Relaxed structures: Li2TaNbO6

Biaxial strain was applied to Li2TaNbO6 in the (0001) plane. Positive strain is tensile. The atoms and the rest of the lattice relaxed, so that the only stress is the imposed one.

Li2TaNbO6 (R3), +3% biaxial strain in the (0001) plane, relaxed in PBE (VASP):
{"group": "R3", "cell": {"a": 5.345, "c": 13.749}, "sites": [["Li", "3a", 0, 0, 0.2801], ["Li", "3a", 0, 0, 0.7856], ["Nb", "3a", 0, 0, 0.0024], ["O", "9b", 0.06, 0.7184, 0.5677], ["O", "9b", 0.0616, 0.3405, 0.068], ["Ta", "3a", 0, 0, 0.5015]]}

Li2TaNbO6 (R3), +3% biaxial strain in the (0001) plane, other dimensions held, relaxed in PBE (VASP):
{"group": "R3", "cell": {"a": 5.345, "c": 13.962}, "sites": [["Li", "3a", 0, 0, 0.2819], ["Li", "3a", 0, 0, 0.7882], ["Nb", "3a", 0, 0, 0.0025], ["O", "9b", 0.0621, 0.7207, 0.5669], ["O", "9b", 0.0643, 0.3402, 0.0673], ["Ta", "3a", 0, 0, 0.5014]]}
